Relaxed structures: HgIn2Se4

In HgIn2Se4, a fraction x of the In atoms was replaced by Ga. Every composition used one cell of 14 atoms with 4 of these sites, and the atoms and the lattice relaxed.

HgIn2Se4 (C2), relaxed in r2SCAN (VASP):
{"group": "C2", "cell": {"a": 8.408, "b": 11.662, "c": 5.946, "beta": 134.98}, "sites": [["Hg", "2a", 0, 0.0001, 0], ["In", "2a", 0, 0.4999, 0], ["In", "2b", 0, 0.75, 0.5], ["Se", "4c", 0.2253, 0.3625, 0.488], ["Se", "4c", 0.2375, 0.1375, 0.9629]]}

Hg2In3GaSe8 (C2), relaxed in PBEsol (VASP):
{"group": "C2", "cell": {"a": 8.303, "b": 11.254, "c": 8.306, "beta": 90.01}, "sites": [["Ga", "2b", 0, 0.0022, 0.5], ["Hg", "4c", 0.248, 0.7499, 0.7469], ["In", "2a", 0, 0.498, 0], ["In", "4c", 0.246, 0.7501, 0.2557], ["Se", "4c", 0.0038, 0.605, 0.2782], ["Se", "4c", 0.0052, 0.1082, 0.7554], ["Se", "4c", 0.2237, 0.8882, 0.0052], ["Se", "4c", 0.2428, 0.3985, 0.5036]]}

HgInGaSe4 (C2), relaxed in r2SCAN (VASP):
{"group": "C2", "cell": {"a": 8.218, "b": 11.398, "c": 5.812, "beta": 134.97}, "sites": [["Ga", "2a", 0, 0.4999, 0], ["Hg", "2a", 0, 0.0001, 0], ["In", "2b", 0, 0.75, 0.5], ["Se", "4c", 0.208, 0.3678, 0.4601], ["Se", "4c", 0.2482, 0.1322, 0.9563]]}

HgInGaSe4 (C2), relaxed in PBEsol (VASP):
{"group": "C2", "cell": {"a": 8.103, "b": 11.297, "c": 5.73, "beta": 134.96}, "sites": [["Ga", "2a", 0, 0.4998, 0], ["Hg", "2a", 0, 0.0002, 0], ["In", "2b", 0, 0.75, 0.5], ["Se", "4c", 0.2028, 0.3654, 0.4631], ["Se", "4c", 0.2402, 0.1345, 0.943]]}

Hg2InGa3Se8 (C2), relaxed in PBEsol (VASP):
{"group": "C2", "cell": {"a": 8.197, "b": 10.928, "c": 8.209, "beta": 90.01}, "sites": [["Ga", "2b", 0, 0.999, 0.5], ["Ga", "4c", 0.2458, 0.25, 0.2558], ["Hg", "2a", 0, 0.9995, 0], ["Hg", "2b", 0, 0.501, 0.5], ["In", "2a", 0, 0.5004, 0], ["Se", "4c", 0.0046, 0.8603, 0.2678], ["Se", "4c", 0.0155, 0.3523, 0.7539], ["Se", "4c", 0.2327, 0.1373, 0.511], ["Se", "4c", 0.2449, 0.6502, 0.0079]]}

HgGa2Se4 (C2), relaxed in r2SCAN (VASP):
{"group": "C2", "cell": {"a": 8.222, "b": 10.838, "c": 5.814, "beta": 134.98}, "sites": [["Ga", "2a", 0, 0.4999, 0], ["Ga", "2b", 0, 0.7501, 0.5], ["Hg", "2a", 0, 0, 0], ["Se", "4c", 0.2252, 0.361, 0.4616], ["Se", "4c", 0.2362, 0.6389, 0.0108]]}

HgGa2Se4 (C2), relaxed in PBEsol (VASP):
{"group": "C2", "cell": {"a": 8.104, "b": 10.804, "c": 5.731, "beta": 134.97}, "sites": [["Ga", "2a", 0, 0.4999, 0], ["Ga", "2b", 0, 0.75, 0.5], ["Hg", "2a", 0, 0.0001, 0], ["Se", "4c", 0.2206, 0.3589, 0.4646], ["Se", "4c", 0.2437, 0.6411, 0.0231]]}
